Computed properties of TaWTe4 (Cm)

The starting structure is that of WS2 (R3m), with half of the W replaced by Ta and S replaced by Te in one ordered arrangement.

Method
Structure relaxed by PBE+D3(BJ) in the program GPAW.

Computing times, on virtual CPUs of a shared server
Method | k-points | One run
PBE+D3(BJ) (GPAW) | 10×6×10 | 3.1 min on 8 CPUs
r2SCAN (VASP) | 10×6×10 | not given
One run is the wall time to compute the 6-atom cell from scratch, at fixed geometry with those k-points, plus any analysis of its bands, orbitals and charges, which differs between methods.

The density of states is a broadened average over interpolated bands, and can be 20% or more from the value at the Fermi level itself.

Properties
Method | Formation energy (eV/atom) | Volume per atom (Å³) | Density of states at E_F (states/eV per atom)
PBE+D3(BJ) | −0.203 | 24.65 | 0.51

It has no band gap in PBE+D3(BJ), and the states at the Fermi level are mainly W d, Ta d and Te p.

Structure
The crystal is monoclinic, Cm (No. 8), with a = 13.525 Å, b = 3.579 Å, c = 6.185 Å, β = 98.9°. Its sites are Te 2a (0.8675, 0, 0.291), 2a (0.1303, 0, 0.379), 2a (0.3586, 0, 0.783), 2a (0.6392, 0, 0.879); Ta 2a (0.9991, 0, 0.985); W 2a (0.4992, 0, 0.514).